Relaxed structures: W4SeTe7

Biaxial strain was applied to W4SeTe7 in the (001) plane. Positive strain is tensile. Indices refer to the conventional cell of the ordered crystal (Pm). The atoms and the rest of the lattice relaxed, so that the only stress is the imposed one.

W4SeTe7 (Pm), relaxed in r2SCAN+D3(BJ) (VASP):
{"group": "Pm", "cell": {"a": 6.207, "b": 3.472, "c": 14.177, "beta": 91.28}, "sites": [["Se", "1b", 0.3404, 0.5, 0.3983], ["Te", "1a", 0.1975, 0, 0.5939], ["Te", "1a", 0.3194, 0, 0.1436], ["Te", "1a", 0.6539, 0, 0.8915], ["Te", "1a", 0.8418, 0, 0.3404], ["Te", "1b", 0.1468, 0.5, 0.848], ["Te", "1b", 0.6921, 0.5, 0.6319], ["Te", "1b", 0.8116, 0.5, 0.098], ["W", "1a", 0.0547, 0, 0.9878], ["W", "1a", 0.5815, 0, 0.4927], ["W", "1b", 0.4111, 0.5, 0.0033], ["W", "1b", 0.949, 0.5, 0.48]]}

W4SeTe7 (Pm), +1.5% biaxial strain in the (001) plane, relaxed in r2SCAN+D3(BJ) (VASP):
{"group": "Pm", "cell": {"a": 6.299, "b": 3.525, "c": 13.928, "beta": 91.76}, "sites": [["Se", "1b", 0.3413, 0.5, 0.3977], ["Te", "1a", 0.1995, 0, 0.5931], ["Te", "1a", 0.3208, 0, 0.146], ["Te", "1a", 0.6497, 0, 0.8927], ["Te", "1a", 0.8409, 0, 0.3384], ["Te", "1b", 0.1431, 0.5, 0.8478], ["Te", "1b", 0.695, 0.5, 0.6318], ["Te", "1b", 0.8134, 0.5, 0.0982], ["W", "1a", 0.054, 0, 0.9886], ["W", "1a", 0.5827, 0, 0.4914], ["W", "1b", 0.4095, 0.5, 0.0046], ["W", "1b", 0.95, 0.5, 0.4791]]}

W4SeTe7 (Pm), +3% biaxial strain in the (001) plane, relaxed in r2SCAN+D3(BJ) (VASP):
{"group": "Pm", "cell": {"a": 6.392, "b": 3.577, "c": 13.67, "beta": 92.0}, "sites": [["Se", "1b", 0.343, 0.5, 0.3973], ["Te", "1a", 0.2, 0, 0.5927], ["Te", "1a", 0.322, 0, 0.1479], ["Te", "1a", 0.6469, 0, 0.8933], ["Te", "1a", 0.8413, 0, 0.3368], ["Te", "1b", 0.1406, 0.5, 0.847], ["Te", "1b", 0.6962, 0.5, 0.6325], ["Te", "1b", 0.8144, 0.5, 0.0981], ["W", "1a", 0.0537, 0, 0.9893], ["W", "1a", 0.5832, 0, 0.4907], ["W", "1b", 0.4083, 0.5, 0.0051], ["W", "1b", 0.9505, 0.5, 0.4788]]}

W4SeTe7 (Pm), +4.5% biaxial strain in the (001) plane, relaxed in r2SCAN+D3(BJ) (VASP):
{"group": "Pm", "cell": {"a": 6.485, "b": 3.629, "c": 13.402, "beta": 92.25}, "sites": [["Se", "1b", 0.3463, 0.5, 0.3987], ["Te", "1a", 0.1981, 0, 0.5931], ["Te", "1a", 0.3231, 0, 0.1479], ["Te", "1a", 0.6445, 0, 0.8924], ["Te", "1a", 0.8424, 0, 0.3372], ["Te", "1b", 0.139, 0.5, 0.8439], ["Te", "1b", 0.6958, 0.5, 0.6354], ["Te", "1b", 0.8159, 0.5, 0.0967], ["W", "1a", 0.0535, 0, 0.9877], ["W", "1a", 0.5836, 0, 0.4918], ["W", "1b", 0.4077, 0.5, 0.0035], ["W", "1b", 0.9501, 0.5, 0.4809]]}

W4SeTe7 (Pm), +4.5% biaxial strain in the (001) plane, relaxed in PBE+D3(BJ) (VASP):
{"group": "Pm", "cell": {"a": 6.475, "b": 3.614, "c": 12.92, "beta": 91.89}, "sites": [["Se", "1b", 0.3501, 0.5, 0.3963], ["Te", "1a", 0.2065, 0, 0.5979], ["Te", "1a", 0.3139, 0, 0.154], ["Te", "1a", 0.6406, 0, 0.8882], ["Te", "1a", 0.849, 0, 0.3316], ["Te", "1b", 0.1357, 0.5, 0.8361], ["Te", "1b", 0.7023, 0.5, 0.6426], ["Te", "1b", 0.8059, 0.5, 0.0991], ["W", "1a", 0.0465, 0, 0.9862], ["W", "1a", 0.5894, 0, 0.4931], ["W", "1b", 0.401, 0.5, 0.003], ["W", "1b", 0.9592, 0.5, 0.4814]]}

W4SeTe7 (Pm), +4.5% biaxial strain in the (001) plane, other dimensions held, relaxed in r2SCAN+D3(BJ) (VASP):
{"group": "Pm", "cell": {"a": 6.486, "b": 3.629, "c": 14.171, "beta": 91.33}, "sites": [["Se", "1b", 0.3458, 0.5, 0.4004], ["Te", "1a", 0.1933, 0, 0.5871], ["Te", "1a", 0.322, 0, 0.1421], ["Te", "1a", 0.6511, 0, 0.8986], ["Te", "1a", 0.8432, 0, 0.342], ["Te", "1b", 0.1451, 0.5, 0.8543], ["Te", "1b", 0.6901, 0.5, 0.6255], ["Te", "1b", 0.8153, 0.5, 0.0954], ["W", "1a", 0.0562, 0, 0.9908], ["W", "1a", 0.5804, 0, 0.4895], ["W", "1b", 0.4103, 0.5, 0.0054], ["W", "1b", 0.9474, 0.5, 0.4782]]}

W4SeTe7 (Pm), +4.5% biaxial strain in the (001) plane, other dimensions held, relaxed in PBE+D3(BJ) (VASP):
{"group": "Pm", "cell": {"a": 6.475, "b": 3.614, "c": 13.554, "beta": 91.96}, "sites": [["Se", "1b", 0.3415, 0.5, 0.3979], ["Te", "1a", 0.1981, 0, 0.593], ["Te", "1a", 0.3226, 0, 0.149], ["Te", "1a", 0.6489, 0, 0.8931], ["Te", "1a", 0.8393, 0, 0.3358], ["Te", "1b", 0.1429, 0.5, 0.8445], ["Te", "1b", 0.6957, 0.5, 0.6346], ["Te", "1b", 0.8153, 0.5, 0.0977], ["W", "1a", 0.0555, 0, 0.9885], ["W", "1a", 0.5811, 0, 0.4913], ["W", "1b", 0.4094, 0.5, 0.0047], ["W", "1b", 0.9496, 0.5, 0.4792]]}
